Relaxed structures: MnCoGa

Films of MnCoGa with (100) faces were cut to different thicknesses. Each has the bulk's composition, and bare surfaces. The in-plane lattice was held at the bulk's, and all atoms relaxed.

The (100) surface of MnCoGa (I4mm), 4.4 Å film, spin-polarized, relaxed in PBEsol:
9
Lattice="8.2807 0 0 0 2.9589 0 0 0 15.959" pbc="T T F"
Mn 4.178 1.479 6.455
Ga 6.859 1.479 6.516
Co 1.23 1.479 6.678
Mn 0.045 0 7.979
Ga 2.688 0 7.979
Co 5.404 0 7.979
Co 1.23 1.479 9.281
Ga 6.859 1.479 9.443
Mn 4.178 1.479 9.504

The (100) surface of MnCoGa (I4mm), 4.4 Å film, spin-polarized, relaxed in r2SCAN:
9
Lattice="8.2748 0 0 0 3.0465 0 0 0 15.959" pbc="T T F"
Mn 4.158 1.523 6.466
Ga 6.867 1.523 6.496
Co 1.254 1.523 6.588
Mn 0.011 0 7.979
Ga 2.613 0 7.979
Co 5.466 0 7.979
Co 1.254 1.523 9.371
Mn 4.158 1.523 9.493
Ga 6.867 1.523 9.463

The (100) surface of MnCoGa (I4mm), 5.9 Å film, spin-polarized, relaxed in PBEsol:
12
Lattice="8.2807 0 0 0 2.9589 0 0 0 17.4385" pbc="T T F"
Mn 4.271 1.479 6.47
Ga 6.922 1.479 6.492
Co 1.084 1.479 6.721
Ga 2.631 0 7.814
Co 5.536 0 7.936
Mn 8.237 0 8.103
Mn 4.097 1.479 9.335
Co 1.395 1.479 9.503
Ga 6.772 1.479 9.625
Co 5.224 0 10.717
Ga 2.782 0 10.947
Mn 0.131 0 10.968

The (100) surface of MnCoGa (I4mm), 5.9 Å film, spin-polarized, relaxed in r2SCAN:
12
Lattice="8.2748 0 0 0 3.0465 0 0 0 17.4385" pbc="T T F"
Mn 4.178 1.523 6.405
Ga 6.912 1.523 6.548
Co 1.197 1.523 6.674
Ga 2.623 0 7.882
Co 5.478 0 7.879
Mn 8.273 0 8.068
Mn 4.135 1.523 9.37
Co 1.341 1.523 9.559
Ga 6.76 1.523 9.557
Co 5.334 0 10.765
Ga 2.775 0 10.891
Mn 0.04 0 11.033

The (100) surface of MnCoGa (I4mm), 7.4 Å film, spin-polarized, relaxed in PBEsol:
15
Lattice="8.2807 0 0 0 2.9589 0 0 0 18.918" pbc="T T F"
Mn 4.265 1.479 6.368
Ga 6.91 1.479 6.531
Co 1.121 1.479 6.729
Ga 2.705 0 7.792
Co 5.407 0 7.933
Mn 0.015 0 8.117
Co 1.49 1.479 9.459
Mn 4.054 1.479 9.459
Ga 6.682 1.479 9.459
Mn 0.015 0 10.801
Co 5.407 0 10.985
Ga 2.705 0 11.126
Co 1.121 1.479 12.188
Ga 6.91 1.479 12.387
Mn 4.265 1.479 12.55

The (100) surface of MnCoGa (I4mm), 7.4 Å film, spin-polarized, relaxed in r2SCAN:
15
Lattice="8.2748 0 0 0 3.0465 0 0 0 18.918" pbc="T T F"
Mn 4.199 1.523 6.361
Ga 6.892 1.523 6.54
Co 1.189 1.523 6.606
Ga 2.655 0 7.811
Co 5.433 0 7.908
Mn 0.03 0 8.041
Co 1.455 1.523 9.459
Mn 4.077 1.523 9.459
Ga 6.705 1.523 9.459
Mn 0.03 0 10.877
Co 5.433 0 11.01
Ga 2.655 0 11.107
Co 1.189 1.523 12.312
Ga 6.892 1.523 12.378
Mn 4.199 1.523 12.557
